Crystal record: PdPt6Sn4 (P3m1)

This crystal was built from PdNi6Ge4 (P3m1; itself made from Ni7Ge4 by substitution) by replacing Ge by Sn, then replacing Ni by Pt.

The geometry is from PBEsol (VASP, 450 eV cutoff) under symmetry constraints. Values from the machine-learned potential PET-OMat-S follow a separate relaxation.

Computing times, on virtual CPUs of a shared Intel Xeon server
Method | k-points | One run
PBEsol (VASP) | 8×8×3 | not given
r2SCAN (GPAW) | 8×8×3 | 18 min on 8 CPUs
PET-OMat-S | n/a | under 1 s on 1 CPU
One run is the wall time to compute the 11-atom cell from scratch, at fixed geometry with those k-points, plus any analysis of its bands, orbitals and charges, which differs between methods.

A machine-learned potential finds that this structure, once disturbed, distorts and gains at least 28 meV per atom. The density of states is a broadened average over interpolated bands, and can be 20% or more from the value at the Fermi level itself.

The crystal is trigonal (P3m1). Its primitive cell in POSCAR format:
PdPt6Sn4
1.0
4.4884 0 0
-2.2442 3.8871 0
0 0 11.1181
Pt Sn Pd
6 4 1
Direct
0 0 0.3724
0 0 0.8799
0 0 0.1221
0 0 0.6256
0.6667 0.3333 0.4972
0.3333 0.6667 0.7505
0.6667 0.3333 0.2354
0.6667 0.3333 0.7639
0.3333 0.6667 0.0015
0.3333 0.6667 0.5006
0.3333 0.6667 0.2509

Property | Method and value
Formation energy (eV/atom) | PBEsol gives −0.379, PET-OMat-S gives −0.370
Volume per atom (Å³) | PBEsol gives 17.63, PET-OMat-S gives 18.37
Density of states within 0.4 eV of E_F (states/eV per atom) | PBEsol gives 0.41

It has no band gap in PBEsol.

At 0 K, PET-OMat-S finds it unstable, with imaginary vibration at the zone centre (down to 28i cm⁻¹).